Relaxed structures: Mg2ZrO4

In Mg2ZrO4, a fraction x of the Zr atoms was replaced by Sn. Every composition used one cell of 14 atoms with 2 of these sites, and the atoms and the lattice relaxed.

Mg2ZrO4 (Pbam), relaxed in SOGGA (VASP):
{"group": "Pbam", "cell": {"a": 5.152, "b": 9.941, "c": 3.102}, "sites": [["Mg", "4g", 0.015, 0.2866, 0], ["O", "4g", 0.2093, 0.0884, 0], ["O", "4h", 0.2267, 0.8239, 0.5], ["Zr", "2b", 0, 0, 0.5]]}

Mg2ZrO4 (Pbam), relaxed in r2SCAN+D3(BJ) (our DFT code):
{"group": "Pbam", "cell": {"a": 5.127, "b": 9.959, "c": 3.106}, "sites": [["Mg", "4g", 0.0145, 0.2865, 0], ["O", "4g", 0.2088, 0.0898, 0], ["O", "4h", 0.2298, 0.8248, 0.5], ["Zr", "2b", 0, 0, 0.5]]}

Mg2ZrO4 (Pbam), relaxed in LDA (CP2K):
{"group": "Pbam", "cell": {"a": 5.154, "b": 9.869, "c": 3.091}, "sites": [["Mg", "4g", 0.0179, 0.2892, 0], ["O", "4g", 0.2093, 0.087, 0], ["O", "4h", 0.2223, 0.8229, 0.5], ["Zr", "2b", 0, 0, 0.5]]}

Mg4ZrSnO8 (P2/m), relaxed in SOGGA (VASP):
{"group": "P2/m", "cell": {"a": 5.158, "b": 3.087, "c": 9.872, "beta": 90.51}, "sites": [["Mg", "2m", 0.0189, 0, 0.7149], ["Mg", "2m", 0.4819, 0, 0.2103], ["O", "2m", 0.2101, 0, 0.9126], ["O", "2m", 0.2876, 0, 0.4116], ["O", "2n", 0.2213, 0.5, 0.1758], ["O", "2n", 0.2794, 0.5, 0.6784], ["Sn", "1b", 0, 0.5, 0], ["Zr", "1h", 0.5, 0.5, 0.5]]}

Mg4ZrSnO8 (P2/m), relaxed in r2SCAN+D3(BJ) (our DFT code):
{"group": "P2/m", "cell": {"a": 5.126, "b": 3.082, "c": 9.876, "beta": 90.44}, "sites": [["Mg", "2m", 0.018, 0, 0.7157], ["Mg", "2m", 0.483, 0, 0.2096], ["O", "2m", 0.2089, 0, 0.9127], ["O", "2m", 0.2873, 0, 0.4102], ["O", "2n", 0.2235, 0.5, 0.1739], ["O", "2n", 0.2768, 0.5, 0.6784], ["Sn", "1b", 0, 0.5, 0], ["Zr", "1h", 0.5, 0.5, 0.5]]}

Mg4ZrSnO8 (P2/m), relaxed in LDA (CP2K):
{"group": "P2/m", "cell": {"a": 5.153, "b": 3.075, "c": 9.778, "beta": 90.48}, "sites": [["Mg", "2m", 0.0218, 0, 0.7116], ["Mg", "2m", 0.4804, 0, 0.2067], ["O", "2m", 0.2071, 0, 0.9138], ["O", "2m", 0.2871, 0, 0.4133], ["O", "2n", 0.2177, 0.5, 0.1756], ["O", "2n", 0.2839, 0.5, 0.6798], ["Sn", "1b", 0, 0.5, 0], ["Zr", "1h", 0.5, 0.5, 0.5]]}

Mg2SnO4 (Pbam), relaxed in SOGGA (VASP):
{"group": "Pbam", "cell": {"a": 5.165, "b": 9.804, "c": 3.07}, "sites": [["Mg", "4g", 0.0216, 0.2881, 0], ["O", "4g", 0.2126, 0.0878, 0], ["O", "4h", 0.2161, 0.8223, 0.5], ["Sn", "2b", 0, 0, 0.5]]}

Mg2SnO4 (Pbam), relaxed in r2SCAN+D3(BJ) (our DFT code):
{"group": "Pbam", "cell": {"a": 5.127, "b": 9.791, "c": 3.058}, "sites": [["Mg", "4g", 0.0201, 0.2881, 0], ["O", "4g", 0.2118, 0.0878, 0], ["O", "4h", 0.2182, 0.8235, 0.5], ["Sn", "2b", 0, 0, 0.5]]}
